SrCaTi2F12 (R-3m)

This crystal was modelled from SrCrF6 (R-3m) by replacing Cr by Ti, then replacing 50% of the Sr by Ca in an ordered pattern.

Method
The geometry is from HSE06 (our DFT code, 420 eV cutoff) under symmetry constraints. Values from r2SCAN (our DFT code) follow a separate relaxation.

Computing times, on virtual CPUs of a shared AMD EPYC server
Method | k-points | One run
HSE06 (our DFT code) | 5×5×5 | 58 s on 4 CPUs
HSE06 (VASP) | 3×3×3 | not given
r2SCAN (our DFT code) | 5×5×5 | 42 s on 1 CPU
r2SCAN+D3(BJ)-ATM (our DFT code) | 5×5×5 | 25 s on 1 CPU
DD-RSH-CAM (our DFT code) | 3×3×3 | 90 s on 1 CPU
RPA@r2SCAN (VASP) | n/a | not given
One run is the wall time to compute the 16-atom cell from scratch, at fixed geometry with those k-points, plus any analysis of its bands, orbitals and charges, which differs between methods. One run of DD-RSH-CAM (our DFT code) leaves out the run for its permittivity. Semilocal runs correct the energies, forces and stresses of HSE06 (VASP) for a coarse k-mesh, and a single run's time leaves them out. The RPA's time for a cell covers about twenty starts of its program, on the primitive cell and several k-meshes, which count as one run.

A machine-learned potential finds that this structure, once disturbed, distorts and gains at least 79 meV per atom.

Structure
The crystal is trigonal (R-3m). Its primitive cell in POSCAR format:
SrCaTi2F12
1.0
0 -4.1004 -4.6672
3.551 -2.0502 4.6672
-3.551 -2.0502 4.6672
F Ti Ca Sr
12 2 1 1
Direct
0.8025 0.5607 0.1975
0.2758 0.0809 0.7242
0.7242 0.9191 0.2758
0.1975 0.4393 0.8025
0.4393 0.1975 0.1975
0.9191 0.7242 0.7242
0.0809 0.2758 0.2758
0.5607 0.8025 0.8025
0.8025 0.1975 0.5607
0.2758 0.7242 0.0809
0.7242 0.2758 0.9191
0.1975 0.8025 0.4393
0.7593 0.2407 0.2407
0.2407 0.7593 0.7593
0 0 0
0.5 0.5 0.5

Properties
Method | Band gap (eV) | Formation energy (eV/atom) | Volume per atom (Å³) | Harmonic-mean electron mass (m_e)
HSE06 | 6.71 | −3.750 | 12.74 | n/a
r2SCAN | 4.93 | −3.884 | 12.44 | 5.327

In HSE06 the gap is indirect; the valence edge is mainly F p. The hybrid DD-RSH-CAM in our DFT code disagrees on the band gap, giving 10.82 eV. mTASK in the program VASP has no result, as it failed a test of convergence.

Stability
At 0 K, PBEsol in our DFT code finds it unstable against strain. The RPA's numerical error is about 5 meV per atom in a crystal with a clear gap and 15 in one without, or at times three times that, so it doesn't resolve smaller differences. In RPA@r2SCAN (VASP), at the HSE06 geometry, this crystal's formation energy from the elements is −3.704 eV/atom.